Crystal record: In2GaBSb3P (Pmm2)

This crystal was modelled from In2GaBSb4 (Pmm2; itself made from InGaSb2 by substitution) by replacing 25% of the Sb by P in an ordered pattern.

Structure relaxed by r2SCAN in our DFT code. Relaxed separately: PBEsol (our DFT code) and the machine-learned potential PET-OMAD-S.

Computing times, on virtual CPUs of a shared Intel Xeon server
Method | k-points | One run
r2SCAN (our DFT code) | 9×5×6 | 2.6 min on 1 CPU
PBEsol (our DFT code) | 9×5×6 | 1.8 min on 1 CPU
HSE06 (our DFT code) | 9×5×6 | 1.9 min on 8 CPUs
PET-OMAD-S | n/a | under 1 s on 1 CPU
One run is the wall time to compute the 8-atom cell from scratch, at fixed geometry with those k-points, plus any analysis of its bands, orbitals and charges, which differs between methods.

The formation energy's elemental references include orthorhombic P. The hardness isn't simulated, but is estimated as 0.151 times the shear modulus, by Teter's empirical rule. In tests on known covalent crystals, that was typically within 20% of the measured hardness, and at times 50% off. It leaves out the hardening of real samples by alloying, dopants and other defects.

data_In2GaBSb3P
_symmetry_space_group_name_H-M 'Pmm2'
_symmetry_Int_Tables_number 25
_cell_length_a 4.146
_cell_length_b 8.379
_cell_length_c 6.117
_cell_angle_alpha 90
_cell_angle_beta 90
_cell_angle_gamma 90
loop_
_atom_site_label
_atom_site_fract_x
_atom_site_fract_y
_atom_site_fract_z
B1 0 0.5 0.0172
Ga1 0 0 0.9623
In1 0.5 0.248 0.514
P1 0.5 0 0.7516
Sb1 0 0.2648 0.2135
Sb2 0.5 0.5 0.814

Formation energy (eV/atom): r2SCAN gives −0.009, PBEsol gives 0.100, PET-OMAD-S gives 0.085
Volume per atom (Å³): r2SCAN gives 26.56, PBEsol gives 26.11, PET-OMAD-S gives 26.01
Bulk modulus (GPa): PBEsol gives 60, PET-OMAD-S gives 59
Vickers hardness estimate (GPa): PBEsol gives 4.8, PET-OMAD-S gives 3.9

It has no band gap in r2SCAN. r2SCAN-L in the program VASP has no result, as it failed a test of convergence.

At 0 K, r2SCAN finds no imaginary vibration at the zone centre. Its r2SCAN energy of mixing from In2GaBSb4 and In2GaBP4 in the Pmm2 structure is +11 meV/atom.